Relaxed structures: Au6Ag2Ge

One point defect at a time was put into Au6Ag2Ge: Au-on-Ag antisite; Ag-on-Au antisite (next to 2 Ag, 7 Au and 2 Ge). The perfect cell has 27 atoms. Its lattice was held, and the atoms relaxed.

A neutral Au-on-Ag antisite in Au6Ag2Ge (Cmmm), 27-atom cell, relaxed in r2SCAN (doubtful: the cells may differ in a second way, such as a distortion that only some of them made, so their differences needn't come from the stated change):
{"group": "Amm2", "cell": {"a": 8.524, "b": 7.993, "c": 14.191}, "sites": [["Ag", "2a", 0, 0, 0.3176], ["Ag", "4c", 0.3328, 0, 0.6837], ["Ag", "4c", 0.3332, 0, 0.3147], ["Au", "2a", 0, 0, 0.6849], ["Au", "4d", 0, 0.1731, 0.5009], ["Au", "4e", 0.5, 0.1802, 0.8379], ["Au", "4e", 0.5, 0.1813, 0.1603], ["Au", "8f", 0.1658, 0.1786, 0.1606], ["Au", "8f", 0.1658, 0.1799, 0.8407], ["Au", "8f", 0.3329, 0.1697, 0.4991], ["Ge", "2b", 0.5, 0, 0.9996], ["Ge", "4c", 0.2009, 0, 0.0006]]}

A neutral Au-on-Ag antisite in Au6Ag2Ge (Cmmm), 27-atom cell, relaxed in PBEsol (doubtful: the cells may differ in a second way, such as a distortion that only some of them made, so their differences needn't come from the stated change):
{"group": "Amm2", "cell": {"a": 8.451, "b": 7.884, "c": 14.057}, "sites": [["Ag", "2a", 0, 0, 0.3169], ["Ag", "4c", 0.3332, 0, 0.6839], ["Ag", "4c", 0.3334, 0, 0.3149], ["Au", "2a", 0, 0, 0.6851], ["Au", "4d", 0, 0.1743, 0.5008], ["Au", "4e", 0.5, 0.1803, 0.8385], ["Au", "4e", 0.5, 0.181, 0.1602], ["Au", "8f", 0.1661, 0.1802, 0.8404], ["Au", "8f", 0.1661, 0.1791, 0.1606], ["Au", "8f", 0.3331, 0.1715, 0.4993], ["Ge", "2b", 0.5, 0, 0.9997], ["Ge", "4c", 0.1929, 0, 0.0004]]}

A neutral Ag-on-Au antisite (next to 2 Ag, 7 Au and 2 Ge) in Au6Ag2Ge (Cmmm), 27-atom cell, relaxed in r2SCAN (doubtful: the cells may differ in a second way, such as a distortion that only some of them made, so their differences needn't come from the stated change):
{"group": "Amm2", "cell": {"a": 8.524, "b": 14.191, "c": 7.993}, "sites": [["Ag", "2a", 0, 0, 0.6692], ["Ag", "4d", 0, 0.1851, 0.4954], ["Ag", "8f", 0.3331, 0.1843, 0.4996], ["Au", "2a", 0, 0, 0.334], ["Au", "4c", 0.3325, 0, 0.7004], ["Au", "4c", 0.3326, 0, 0.3563], ["Au", "4e", 0.5, 0.151, 0.1745], ["Au", "4e", 0.5, 0.1703, 0.8152], ["Au", "8f", 0.1653, 0.1664, 0.8125], ["Au", "8f", 0.1684, 0.154, 0.174], ["Ge", "2b", 0.5, 0, 0.9908], ["Ge", "4c", 0.149, 0, 0.9889]]}

A neutral Ag-on-Au antisite (next to 2 Ag, 7 Au and 2 Ge) in Au6Ag2Ge (Cmmm), 27-atom cell, relaxed in PBEsol (doubtful: the cells may differ in a second way, such as a distortion that only some of them made, so their differences needn't come from the stated change):
{"group": "Amm2", "cell": {"a": 8.451, "b": 14.057, "c": 7.884}, "sites": [["Ag", "2a", 0, 0, 0.6664], ["Ag", "4d", 0, 0.1854, 0.4984], ["Ag", "8f", 0.3333, 0.1835, 0.5008], ["Au", "2a", 0, 0, 0.3256], ["Au", "4c", 0.3327, 0, 0.3294], ["Au", "4c", 0.3332, 0, 0.6779], ["Au", "4e", 0.5, 0.1607, 0.1808], ["Au", "4e", 0.5, 0.161, 0.8219], ["Au", "8f", 0.1661, 0.1602, 0.818], ["Au", "8f", 0.1672, 0.1603, 0.1796], ["Ge", "2b", 0.5, 0, 0.0042], ["Ge", "4c", 0.1532, 0, 0.9966]]}

A neutral Ag-on-Au antisite (next to 2 Ag, 7 Au and 2 Ge) in Au6Ag2Ge (Cmmm), 27-atom cell, relaxed in r2SCAN+SOC (doubtful: the cells may differ in a second way, such as a distortion that only some of them made, so their differences needn't come from the stated change):
{"group": "Amm2", "cell": {"a": 8.499, "b": 14.114, "c": 7.991}, "sites": [["Ag", "2a", 0, 0, 0.6675], ["Ag", "4d", 0, 0.1853, 0.4956], ["Ag", "8f", 0.333, 0.1845, 0.5002], ["Au", "2a", 0, 0, 0.3324], ["Au", "4c", 0.3325, 0, 0.3574], ["Au", "4c", 0.3325, 0, 0.7006], ["Au", "4e", 0.5, 0.1504, 0.1748], ["Au", "4e", 0.5, 0.1704, 0.8153], ["Au", "8f", 0.1654, 0.1665, 0.8126], ["Au", "8f", 0.1687, 0.1536, 0.1741], ["Ge", "2b", 0.5, 0, 0.9892], ["Ge", "4c", 0.1492, 0, 0.9879]]}
